Relaxed structures: CaZnAsH

One point defect at a time was put into CaZnAsH: H vacancy; As-on-Zn antisite; Ca interstitial. The perfect cell has 56 atoms. Its lattice was held, and the atoms relaxed.

CaZnAsH (R-3m), relaxed in r2SCAN+D3(BJ):
{"group": "R-3m", "cell": {"a": 4.091, "c": 28.812}, "sites": [["As", "6c", 0, 0, 0.397], ["Ca", "3a", 0, 0, 0], ["Ca", "3b", 0, 0, 0.5], ["H", "6c", 0, 0, 0.1857], ["Zn", "6c", 0, 0, 0.2448]]}

A neutral H vacancy in CaZnAsH (R-3m), 56-atom cell, spin-polarized, relaxed in r2SCAN:
{"group": "R3", "cell": {"a": 10.892, "c": 29.069}, "sites": [["As", "3a", 0, 0, 0.3971], ["As", "3a", 0, 0, 0.6028], ["As", "9b", 0.0468, 0.238, 0.2693], ["As", "9b", 0.0474, 0.238, 0.0637], ["As", "9b", 0.1424, 0.7144, 0.6031], ["As", "9b", 0.1437, 0.7141, 0.3974], ["Ca", "3a", 0, 0, 0.4999], ["Ca", "3a", 0, 0, 0], ["Ca", "9b", 0.0467, 0.2378, 0.1665], ["Ca", "9b", 0.0475, 0.2377, 0.6667], ["Ca", "9b", 0.1393, 0.7151, 0.5001], ["Ca", "9b", 0.1432, 0.7145, 0], ["H", "3a", 0, 0, 0.186], ["H", "9b", 0.0466, 0.2325, 0.8525], ["H", "9b", 0.0473, 0.2381, 0.4804], ["H", "9b", 0.143, 0.7141, 0.8138], ["H", "9b", 0.1436, 0.7149, 0.1861], ["Zn", "3a", 0, 0, 0.2448], ["Zn", "3a", 0, 0, 0.7579], ["Zn", "9b", 0.0473, 0.2367, 0.9114], ["Zn", "9b", 0.048, 0.2384, 0.4215], ["Zn", "9b", 0.1423, 0.7139, 0.7548], ["Zn", "9b", 0.1434, 0.7151, 0.2451]]}

A neutral H vacancy in CaZnAsH (R-3m), 56-atom cell, spin-polarized, relaxed in PBEsol:
{"group": "R3", "cell": {"a": 10.818, "c": 28.677}, "sites": [["As", "3a", 0, 0, 0.3967], ["As", "3a", 0, 0, 0.6031], ["As", "9b", 0.0465, 0.238, 0.2697], ["As", "9b", 0.0473, 0.2381, 0.0633], ["As", "9b", 0.1424, 0.7144, 0.6035], ["As", "9b", 0.1443, 0.7139, 0.3971], ["Ca", "3a", 0, 0, 0], ["Ca", "3a", 0, 0, 0.4999], ["Ca", "9b", 0.0466, 0.2378, 0.1664], ["Ca", "9b", 0.0474, 0.2375, 0.6667], ["Ca", "9b", 0.1389, 0.7152, 0.5002], ["Ca", "9b", 0.1432, 0.7145, 0.0001], ["H", "3a", 0, 0, 0.1851], ["H", "9b", 0.0462, 0.2307, 0.8515], ["H", "9b", 0.0473, 0.2384, 0.4813], ["H", "9b", 0.1432, 0.7141, 0.8146], ["H", "9b", 0.1436, 0.7151, 0.1852], ["Zn", "3a", 0, 0, 0.2446], ["Zn", "3a", 0, 0, 0.7593], ["Zn", "9b", 0.0473, 0.2365, 0.9112], ["Zn", "9b", 0.0484, 0.2386, 0.4216], ["Zn", "9b", 0.1421, 0.7139, 0.7548], ["Zn", "9b", 0.1434, 0.7153, 0.245]]}

A neutral H vacancy in CaZnAsH (R-3m), 56-atom cell, spin-polarized, relaxed in r2SCAN+D3(BJ):
{"group": "R3", "cell": {"a": 10.825, "c": 28.812}, "sites": [["As", "3a", 0, 0, 0.3969], ["As", "3a", 0, 0, 0.6029], ["As", "9b", 0.0467, 0.2379, 0.2694], ["As", "9b", 0.0474, 0.238, 0.0635], ["As", "9b", 0.1424, 0.7144, 0.6032], ["As", "9b", 0.1438, 0.7141, 0.3973], ["Ca", "3a", 0, 0, 0.4999], ["Ca", "3a", 0, 0, 0], ["Ca", "9b", 0.0467, 0.2378, 0.1665], ["Ca", "9b", 0.0475, 0.2377, 0.6667], ["Ca", "9b", 0.1394, 0.7151, 0.5001], ["Ca", "9b", 0.1431, 0.7144, 0], ["H", "3a", 0, 0, 0.1855], ["H", "9b", 0.0465, 0.2322, 0.852], ["H", "9b", 0.0473, 0.2382, 0.4809], ["H", "9b", 0.1431, 0.7141, 0.8142], ["H", "9b", 0.1436, 0.715, 0.1857], ["Zn", "3a", 0, 0, 0.2446], ["Zn", "3a", 0, 0, 0.7582], ["Zn", "9b", 0.0473, 0.2367, 0.9113], ["Zn", "9b", 0.048, 0.2384, 0.4216], ["Zn", "9b", 0.1423, 0.714, 0.7549], ["Zn", "9b", 0.1434, 0.7151, 0.245]]}

A neutral As-on-Zn antisite in CaZnAsH (R-3m), 56-atom cell, spin-polarized, relaxed in r2SCAN:
{"group": "R3", "cell": {"a": 10.892, "c": 29.069}, "sites": [["As", "3a", 0, 0, 0.3962], ["As", "3a", 0, 0, 0.6021], ["As", "3a", 0, 0, 0.7491], ["As", "9b", 0.0482, 0.2386, 0.0631], ["As", "9b", 0.0501, 0.2397, 0.2688], ["As", "9b", 0.1332, 0.7169, 0.3953], ["As", "9b", 0.1431, 0.7145, 0.6029], ["Ca", "3a", 0, 0, 0.4999], ["Ca", "3a", 0, 0, 0.9992], ["Ca", "9b", 0.0478, 0.2368, 0.6651], ["Ca", "9b", 0.0506, 0.2397, 0.1667], ["Ca", "9b", 0.1481, 0.7192, 0.9969], ["Ca", "9b", 0.1581, 0.7104, 0.4999], ["H", "3a", 0, 0, 0.1859], ["H", "3a", 0, 0, 0.8514], ["H", "9b", 0.0469, 0.2387, 0.4805], ["H", "9b", 0.049, 0.2461, 0.8523], ["H", "9b", 0.141, 0.7119, 0.1854], ["H", "9b", 0.1446, 0.7168, 0.8138], ["Zn", "3a", 0, 0, 0.2444], ["Zn", "9b", 0.0434, 0.2346, 0.4226], ["Zn", "9b", 0.0475, 0.2376, 0.9112], ["Zn", "9b", 0.1403, 0.7111, 0.2437], ["Zn", "9b", 0.1465, 0.7141, 0.7558]]}

A neutral As-on-Zn antisite in CaZnAsH (R-3m), 56-atom cell, spin-polarized, relaxed in PBEsol:
{"group": "R3", "cell": {"a": 10.818, "c": 28.677}, "sites": [["As", "3a", 0, 0, 0.3958], ["As", "3a", 0, 0, 0.6025], ["As", "3a", 0, 0, 0.75], ["As", "9b", 0.0487, 0.2389, 0.0627], ["As", "9b", 0.0501, 0.24, 0.269], ["As", "9b", 0.1336, 0.7168, 0.3949], ["As", "9b", 0.1432, 0.7145, 0.6034], ["Ca", "3a", 0, 0, 0.4998], ["Ca", "3a", 0, 0, 0.9994], ["Ca", "9b", 0.0478, 0.237, 0.6652], ["Ca", "9b", 0.0507, 0.2398, 0.1666], ["Ca", "9b", 0.1484, 0.7192, 0.9968], ["Ca", "9b", 0.1571, 0.7107, 0.4999], ["H", "3a", 0, 0, 0.1849], ["H", "3a", 0, 0, 0.8525], ["H", "9b", 0.0475, 0.239, 0.4816], ["H", "9b", 0.0489, 0.2453, 0.8513], ["H", "9b", 0.1401, 0.7111, 0.1844], ["H", "9b", 0.1444, 0.7173, 0.8148], ["Zn", "3a", 0, 0, 0.2442], ["Zn", "9b", 0.0438, 0.2349, 0.4228], ["Zn", "9b", 0.0474, 0.2371, 0.9109], ["Zn", "9b", 0.1402, 0.7109, 0.2435], ["Zn", "9b", 0.1467, 0.7146, 0.756]]}

A neutral As-on-Zn antisite in CaZnAsH (R-3m), 56-atom cell, spin-polarized, relaxed in r2SCAN+D3(BJ):
{"group": "R3", "cell": {"a": 10.825, "c": 28.812}, "sites": [["As", "3a", 0, 0, 0.396], ["As", "3a", 0, 0, 0.6022], ["As", "3a", 0, 0, 0.7493], ["As", "9b", 0.0482, 0.2387, 0.0629], ["As", "9b", 0.0502, 0.2398, 0.2689], ["As", "9b", 0.1332, 0.7169, 0.3952], ["As", "9b", 0.1431, 0.7146, 0.6031], ["Ca", "3a", 0, 0, 0.4999], ["Ca", "3a", 0, 0, 0.9992], ["Ca", "9b", 0.0478, 0.2367, 0.6652], ["Ca", "9b", 0.0506, 0.2397, 0.1666], ["Ca", "9b", 0.1482, 0.7193, 0.9969], ["Ca", "9b", 0.1578, 0.7105, 0.4998], ["H", "3a", 0, 0, 0.1854], ["H", "3a", 0, 0, 0.8519], ["H", "9b", 0.047, 0.2387, 0.4811], ["H", "9b", 0.049, 0.246, 0.8518], ["H", "9b", 0.1405, 0.7115, 0.1849], ["H", "9b", 0.1445, 0.7168, 0.8143], ["Zn", "3a", 0, 0, 0.2443], ["Zn", "9b", 0.0436, 0.2347, 0.4228], ["Zn", "9b", 0.0475, 0.2375, 0.911], ["Zn", "9b", 0.1402, 0.711, 0.2435], ["Zn", "9b", 0.1465, 0.7141, 0.756]]}

A neutral Ca interstitial in CaZnAsH (R-3m), 56-atom cell, spin-polarized, relaxed in r2SCAN:
{"group": "R3", "cell": {"a": 10.892, "c": 29.069}, "sites": [["As", "3a", 0, 0, 0.3973], ["As", "3a", 0, 0, 0.6043], ["As", "9b", 0.0467, 0.238, 0.0639], ["As", "9b", 0.0551, 0.2363, 0.2711], ["As", "9b", 0.1413, 0.7142, 0.3964], ["As", "9b", 0.1421, 0.7149, 0.6032], ["Ca", "3a", 0, 0, 0.0039], ["Ca", "3a", 0, 0, 0.4999], ["Ca", "3a", 0, 0, 0.8814], ["Ca", "9b", 0.0462, 0.2365, 0.668], ["Ca", "9b", 0.0463, 0.2372, 0.1664], ["Ca", "9b", 0.1179, 0.7202, 0.4964], ["Ca", "9b", 0.1449, 0.7163, 0.0023], ["H", "3a", 0, 0, 0.1854], ["H", "3a", 0, 0, 0.81], ["H", "9b", 0.0454, 0.2247, 0.8559], ["H", "9b", 0.0465, 0.2371, 0.4802], ["H", "9b", 0.1438, 0.7119, 0.8136], ["H", "9b", 0.1519, 0.7213, 0.1863], ["Zn", "3a", 0, 0, 0.2437], ["Zn", "3a", 0, 0, 0.7528], ["Zn", "9b", 0.0463, 0.2372, 0.421], ["Zn", "9b", 0.0521, 0.2579, 0.9157], ["Zn", "9b", 0.1437, 0.7137, 0.7542], ["Zn", "9b", 0.1463, 0.7146, 0.2454]]}

A neutral Ca interstitial in CaZnAsH (R-3m), 56-atom cell, spin-polarized, relaxed in PBEsol:
{"group": "R3", "cell": {"a": 10.818, "c": 28.677}, "sites": [["As", "3a", 0, 0, 0.3969], ["As", "3a", 0, 0, 0.6047], ["As", "9b", 0.0465, 0.2381, 0.0636], ["As", "9b", 0.0557, 0.236, 0.2716], ["As", "9b", 0.141, 0.7142, 0.3959], ["As", "9b", 0.1419, 0.7148, 0.6036], ["Ca", "3a", 0, 0, 0.0039], ["Ca", "3a", 0, 0, 0.5], ["Ca", "3a", 0, 0, 0.8817], ["Ca", "9b", 0.0461, 0.2364, 0.6678], ["Ca", "9b", 0.0465, 0.2374, 0.1664], ["Ca", "9b", 0.1191, 0.7202, 0.4966], ["Ca", "9b", 0.1452, 0.7169, 0.0024], ["H", "3a", 0, 0, 0.1842], ["H", "3a", 0, 0, 0.81], ["H", "9b", 0.045, 0.2239, 0.8551], ["H", "9b", 0.0459, 0.2369, 0.4811], ["H", "9b", 0.1441, 0.7119, 0.8145], ["H", "9b", 0.1523, 0.7217, 0.1853], ["Zn", "3a", 0, 0, 0.2432], ["Zn", "3a", 0, 0, 0.7522], ["Zn", "9b", 0.0464, 0.2372, 0.4212], ["Zn", "9b", 0.0519, 0.2581, 0.9157], ["Zn", "9b", 0.1437, 0.7135, 0.7544], ["Zn", "9b", 0.1463, 0.7143, 0.2451]]}

A neutral Ca interstitial in CaZnAsH (R-3m), 56-atom cell, spin-polarized, relaxed in r2SCAN+D3(BJ):
{"group": "R3", "cell": {"a": 10.825, "c": 28.812}, "sites": [["As", "3a", 0, 0, 0.3972], ["As", "3a", 0, 0, 0.6044], ["As", "9b", 0.0467, 0.2381, 0.0638], ["As", "9b", 0.0552, 0.2362, 0.2713], ["As", "9b", 0.1411, 0.7142, 0.3962], ["As", "9b", 0.1421, 0.7149, 0.6033], ["Ca", "3a", 0, 0, 0.0039], ["Ca", "3a", 0, 0, 0.5], ["Ca", "3a", 0, 0, 0.8811], ["Ca", "9b", 0.0461, 0.2372, 0.1664], ["Ca", "9b", 0.0462, 0.2365, 0.6679], ["Ca", "9b", 0.1184, 0.72, 0.4965], ["Ca", "9b", 0.145, 0.7165, 0.0023], ["H", "3a", 0, 0, 0.185], ["H", "3a", 0, 0, 0.8099], ["H", "9b", 0.0454, 0.2247, 0.8554], ["H", "9b", 0.0464, 0.2372, 0.4807], ["H", "9b", 0.1439, 0.712, 0.8141], ["H", "9b", 0.152, 0.7214, 0.1859], ["Zn", "3a", 0, 0, 0.2435], ["Zn", "3a", 0, 0, 0.7526], ["Zn", "9b", 0.0464, 0.2373, 0.4212], ["Zn", "9b", 0.052, 0.2578, 0.9156], ["Zn", "9b", 0.1438, 0.7137, 0.7544], ["Zn", "9b", 0.1463, 0.7146, 0.2453]]}
